Relaxed structures: BVC2

In BVC2, every V atom was replaced by Nb or Ta. Each began in the structure of BVC2, and the atoms and the lattice relaxed within its symmetry.

BVC2 (P3m1), unstable to distortion according to a learned potential, relaxed in PBEsol (GPAW):
{"group": "P3m1", "cell": {"a": 2.88, "c": 9.757}, "sites": [["B", "1a", 0, 0, 0.4446], ["B", "1c", "2/3", "1/3", 0.2123], ["C", "1a", 0, 0, 0.2486], ["C", "1b", "1/3", "2/3", 0.7474], ["C", "1c", "2/3", "1/3", 0.0397], ["C", "1c", "2/3", "1/3", 0.4577], ["V", "1b", "1/3", "2/3", 0.944], ["V", "1c", "2/3", "1/3", 0.6576]]}

BVC2 (P3m1), unstable to distortion according to a learned potential, relaxed in PBE (CP2K):
{"group": "P3m1", "cell": {"a": 2.902, "c": 9.86}, "sites": [["B", "1a", 0, 0, 0.4461], ["B", "1c", "2/3", "1/3", 0.2105], ["C", "1a", 0, 0, 0.2459], ["C", "1b", "1/3", "2/3", 0.7477], ["C", "1c", "2/3", "1/3", 0.0385], ["C", "1c", "2/3", "1/3", 0.4599], ["V", "1b", "1/3", "2/3", 0.9441], ["V", "1c", "2/3", "1/3", 0.6593]]}

BNbC2 (P3m1), unstable to distortion according to a learned potential, relaxed in PBEsol (GPAW):
{"group": "P3m1", "cell": {"a": 3.004, "c": 10.241}, "sites": [["B", "1a", 0, 0, 0.4313], ["B", "1c", "2/3", "1/3", 0.2151], ["C", "1a", 0, 0, 0.2538], ["C", "1b", "1/3", "2/3", 0.7516], ["C", "1c", "2/3", "1/3", 0.0528], ["C", "1c", "2/3", "1/3", 0.4475], ["Nb", "1b", "1/3", "2/3", 0.9499], ["Nb", "1c", "2/3", "1/3", 0.6498]]}

BNbC2 (P3m1), unstable to distortion according to a learned potential, relaxed in PBE (CP2K):
{"group": "P3m1", "cell": {"a": 3.037, "c": 10.341}, "sites": [["B", "1a", 0, 0, 0.4292], ["B", "1c", "2/3", "1/3", 0.2129], ["C", "1a", 0, 0, 0.2546], ["C", "1b", "1/3", "2/3", 0.7517], ["C", "1c", "2/3", "1/3", 0.0522], ["C", "1c", "2/3", "1/3", 0.4502], ["Nb", "1b", "1/3", "2/3", 0.9503], ["Nb", "1c", "2/3", "1/3", 0.6509]]}

BTaC2 (P3m1), unstable to distortion according to a learned potential, relaxed in PBEsol (GPAW):
{"group": "P3m1", "cell": {"a": 3.023, "c": 10.252}, "sites": [["B", "1a", 0, 0, 0.4321], ["B", "1c", "2/3", "1/3", 0.2157], ["C", "1a", 0, 0, 0.2531], ["C", "1b", "1/3", "2/3", 0.7508], ["C", "1c", "2/3", "1/3", 0.0515], ["C", "1c", "2/3", "1/3", 0.4482], ["Ta", "1b", "1/3", "2/3", 0.9507], ["Ta", "1c", "2/3", "1/3", 0.6499]]}

BTaC2 (P3m1), unstable to distortion according to a learned potential, relaxed in PBE (CP2K):
{"group": "P3m1", "cell": {"a": 3.052, "c": 10.28}, "sites": [["B", "1a", 0, 0, 0.4307], ["B", "1c", "2/3", "1/3", 0.2135], ["C", "1a", 0, 0, 0.2538], ["C", "1b", "1/3", "2/3", 0.7501], ["C", "1c", "2/3", "1/3", 0.0487], ["C", "1c", "2/3", "1/3", 0.4522], ["Ta", "1b", "1/3", "2/3", 0.9509], ["Ta", "1c", "2/3", "1/3", 0.6522]]}

BTaC2 (P3m1), held on the lattice of BVC2, relaxed in r2SCAN (VASP):
{"group": "P3m1", "cell": {"a": 2.899, "c": 9.957}, "sites": [["B", "1a", 0, 0, 0.4353], ["B", "1c", "2/3", "1/3", 0.2198], ["C", "1a", 0, 0, 0.2517], ["C", "1b", "1/3", "2/3", 0.7529], ["C", "1c", "2/3", "1/3", 0.0568], ["C", "1c", "2/3", "1/3", 0.4398], ["Ta", "1b", "1/3", "2/3", 0.9508], ["Ta", "1c", "2/3", "1/3", 0.6449]]}

BTaC2 (P3m1), held on the lattice of BVC2, relaxed in PBEsol (GPAW):
{"group": "P3m1", "cell": {"a": 2.88, "c": 9.756}, "sites": [["B", "1a", 0, 0, 0.4391], ["B", "1c", "2/3", "1/3", 0.2259], ["C", "1a", 0, 0, 0.2541], ["C", "1b", "1/3", "2/3", 0.752], ["C", "1c", "2/3", "1/3", 0.0614], ["C", "1c", "2/3", "1/3", 0.4291], ["Ta", "1b", "1/3", "2/3", 0.9509], ["Ta", "1c", "2/3", "1/3", 0.6395]]}

BTaC2 (P3m1), held on the lattice of BVC2, relaxed in PBE (CP2K):
{"group": "P3m1", "cell": {"a": 2.902, "c": 9.861}, "sites": [["B", "1a", 0, 0, 0.437], ["B", "1c", "2/3", "1/3", 0.2219], ["C", "1a", 0, 0, 0.2531], ["C", "1b", "1/3", "2/3", 0.7519], ["C", "1c", "2/3", "1/3", 0.0576], ["C", "1c", "2/3", "1/3", 0.4365], ["Ta", "1b", "1/3", "2/3", 0.9506], ["Ta", "1c", "2/3", "1/3", 0.6434]]}
